Relaxed structures: BaPbZr2O6

A uniaxial stress strained BaPbZr2O6 along [001]. Positive strain is tensile. Indices refer to the conventional cell of the ordered crystal (Pmm2). The atoms and the rest of the lattice relaxed, so that the only stress is the imposed one.

BaPbZr2O6 (Pmm2), unstable to distortion according to a learned potential, relaxed in PBEsol (GPAW):
{"group": "Pmm2", "cell": {"a": 4.149, "b": 5.882, "c": 5.931}, "sites": [["Ba", "1b", 0, 0.5, 0.5168], ["O", "1a", 0, 0, 0.5552], ["O", "1b", 0, 0.5, 0.0159], ["O", "2h", 0.5, 0.2414, 0.783], ["O", "2h", 0.5, 0.2628, 0.2899], ["Pb", "1a", 0, 0, 0.9533], ["Zr", "1c", 0.5, 0, 0.5048], ["Zr", "1d", 0.5, 0.5, 0.0221]]}

BaPbZr2O6 (Pmm2), -0.5% uniaxial strain along [001], relaxed in PBEsol (GPAW):
{"group": "Pmm2", "cell": {"a": 4.153, "b": 5.892, "c": 5.901}, "sites": [["Ba", "1b", 0, 0.5, 0.5167], ["O", "1a", 0, 0, 0.5548], ["O", "1b", 0, 0.5, 0.0154], ["O", "2h", 0.5, 0.2411, 0.7831], ["O", "2h", 0.5, 0.263, 0.2898], ["Pb", "1a", 0, 0, 0.9547], ["Zr", "1c", 0.5, 0, 0.505], ["Zr", "1d", 0.5, 0.5, 0.0218]]}

BaPbZr2O6 (Pmm2), +0.5% uniaxial strain along [001], relaxed in PBEsol (GPAW):
{"group": "Pmm2", "cell": {"a": 4.145, "b": 5.872, "c": 5.961}, "sites": [["Ba", "1b", 0, 0.5, 0.5168], ["O", "1a", 0, 0, 0.5557], ["O", "1b", 0, 0.5, 0.0165], ["O", "2h", 0.5, 0.2418, 0.783], ["O", "2h", 0.5, 0.2627, 0.2901], ["Pb", "1a", 0, 0, 0.9519], ["Zr", "1c", 0.5, 0, 0.5045], ["Zr", "1d", 0.5, 0.5, 0.0223]]}

BaPbZr2O6 (Pmm2), +1% uniaxial strain along [001], relaxed in PBEsol (GPAW):
{"group": "Pmm2", "cell": {"a": 4.142, "b": 5.863, "c": 5.99}, "sites": [["Ba", "1b", 0, 0.5, 0.5168], ["O", "1a", 0, 0, 0.5561], ["O", "1b", 0, 0.5, 0.0172], ["O", "2h", 0.5, 0.2421, 0.783], ["O", "2h", 0.5, 0.2625, 0.2903], ["Pb", "1a", 0, 0, 0.9505], ["Zr", "1c", 0.5, 0, 0.5043], ["Zr", "1d", 0.5, 0.5, 0.0225]]}

BaPbZr2O6 (Pmm2), +1% uniaxial strain along [001], other dimensions held, relaxed in PBEsol (GPAW):
{"group": "Pmm2", "cell": {"a": 4.149, "b": 5.882, "c": 5.99}, "sites": [["Ba", "1b", 0, 0.5, 0.5165], ["O", "1a", 0, 0, 0.5559], ["O", "1b", 0, 0.5, 0.0176], ["O", "2h", 0.5, 0.2421, 0.7832], ["O", "2h", 0.5, 0.2625, 0.2906], ["Pb", "1a", 0, 0, 0.9499], ["Zr", "1c", 0.5, 0, 0.5041], ["Zr", "1d", 0.5, 0.5, 0.0225]]}
